Relaxed structures: CeZn5

One point defect at a time was put into CeZn5: Ce vacancy; H interstitial. The perfect cell has 36 atoms. Its lattice was held, and the atoms relaxed.

CeZn5 (P6/mmm), spin-polarized, relaxed in PBEsol:
{"group": "P6/mmm", "cell": {"a": 5.269, "c": 4.186}, "sites": [["Ce", "1a", 0, 0, 0], ["Zn", "2c", "1/3", "2/3", 0], ["Zn", "3g", 0, 0.5, 0.5]]}

CeZn5 (P6/mmm), spin-polarized, relaxed in r2SCAN (doubtful):
{"group": "P6/mmm", "cell": {"a": 5.372, "c": 4.185}, "sites": [["Ce", "1a", 0, 0, 0], ["Zn", "2c", "1/3", "2/3", 0], ["Zn", "3g", 0, 0.5, 0.5]]}

A neutral H interstitial in CeZn5 (P6/mmm), 36-atom cell, spin-polarized, relaxed in PBEsol:
{"group": "Amm2", "cell": {"a": 8.372, "b": 15.806, "c": 9.125}, "sites": [["Ce", "4c", 0.2536, 0, 0.9973], ["Ce", "8f", 0.2487, 0.1661, 0.5041], ["H", "2b", 0.5, 0, 0.8832], ["Zn", "2a", 0, 0, 0.5005], ["Zn", "2b", 0.5, 0, 0.5005], ["Zn", "4c", 0.2483, 0, 0.6647], ["Zn", "4c", 0.2498, 0, 0.3324], ["Zn", "4d", 0, 0.0831, 0.2509], ["Zn", "4d", 0, 0.0835, 0.7523], ["Zn", "4d", 0, 0.1669, 0.0024], ["Zn", "4d", 0, 0.2498, 0.2527], ["Zn", "4e", 0.5, 0.0822, 0.249], ["Zn", "4e", 0.5, 0.0889, 0.7408], ["Zn", "4e", 0.5, 0.1719, 0.0044], ["Zn", "4e", 0.5, 0.2469, 0.259], ["Zn", "8f", 0.2498, 0.1656, 0.1692], ["Zn", "8f", 0.2499, 0.1679, 0.8372]]}
